Relaxed structures: Mg4ZnO5

One point defect at a time was put into Mg4ZnO5: O vacancy (site 2 of 3); Zn vacancy; Li interstitial. The perfect cell has 40 atoms. Its lattice was held, and the atoms relaxed.

A neutral O vacancy (site 2 of 3) in Mg4ZnO5 (R-3m), 40-atom cell, relaxed in PBEsol (VASP):
{"group": "R3m", "cell": {"a": 5.977, "c": 36.518}, "sites": [["Mg", "3a", 0, 0, 0.1999], ["Mg", "3a", 0, 0, 0.4003], ["Mg", "3a", 0, 0, 0.5997], ["Mg", "3a", 0, 0, 0.8001], ["Mg", "9b", 0, 0.5, 0.5997], ["Mg", "9b", 0.0017, 0.5008, 0.3999], ["Mg", "9b", 0.1668, 0.3335, 0.5335], ["Mg", "9b", 0.1675, 0.335, 0.1338], ["O", "3a", 0, 0, 0.2986], ["O", "3a", 0, 0, 0.5001], ["O", "3a", 0, 0, 0.701], ["O", "3a", 0, 0, 0.8999], ["O", "9b", 0, 0.5, 0.1002], ["O", "9b", 0.0001, 0.5, 0.2988], ["O", "9b", 0.0008, 0.5004, 0.5003], ["O", "9b", 0.1667, 0.3335, 0.2332], ["O", "9b", 0.167, 0.334, 0.0342], ["Zn", "3a", 0, 0, 0], ["Zn", "9b", 0.0005, 0.5003, 0.9998]]}

A neutral Zn vacancy in Mg4ZnO5 (R-3m), 40-atom cell, spin-polarized, relaxed in PBEsol (VASP):
{"group": "R-3m", "cell": {"a": 5.977, "c": 36.518}, "sites": [["Mg", "6c", 0, 0, 0.2005], ["Mg", "6c", 0, 0, 0.4013], ["Mg", "18h", 0.0001, 0.5, 0.2], ["Mg", "18h", 0.0047, 0.5023, 0.6012], ["O", "3b", 0, 0, 0.5], ["O", "6c", 0, 0, 0.0992], ["O", "6c", 0, 0, 0.2988], ["O", "9d", 0, 0.5, 0.5], ["O", "18h", 0.0011, 0.5006, 0.8998], ["O", "18h", 0.0187, 0.5093, 0.299], ["Zn", "9e", 0, 0.5, 0]]}

A neutral Li interstitial in Mg4ZnO5 (R-3m), 40-atom cell, spin-polarized, relaxed in PBEsol (VASP):
{"group": "R3m", "cell": {"a": 5.977, "c": 36.518}, "sites": [["Li", "3a", 0, 0, 0.8495], ["Mg", "3a", 0, 0, 0.0965], ["Mg", "3a", 0, 0, 0.3007], ["Mg", "3a", 0, 0, 0.6998], ["Mg", "3a", 0, 0, 0.9072], ["Mg", "9b", 0.0028, 0.5014, 0.3014], ["Mg", "9b", 0.1673, 0.3346, 0.432], ["Mg", "9b", 0.1675, 0.335, 0.2344], ["Mg", "9b", 0.1676, 0.3351, 0.0329], ["O", "3a", 0, 0, 0.0005], ["O", "3a", 0, 0, 0.2049], ["O", "3a", 0, 0, 0.3986], ["O", "3a", 0, 0, 0.6009], ["O", "3a", 0, 0, 0.7997], ["O", "9b", 0.0018, 0.5009, 0.3989], ["O", "9b", 0.167, 0.334, 0.9355], ["O", "9b", 0.1671, 0.3342, 0.3336], ["O", "9b", 0.1691, 0.3382, 0.1293], ["O", "9b", 0.1704, 0.3408, 0.5354], ["Zn", "3a", 0, 0, 0.5006], ["Zn", "9b", 0.1899, 0.3797, 0.8302]]}
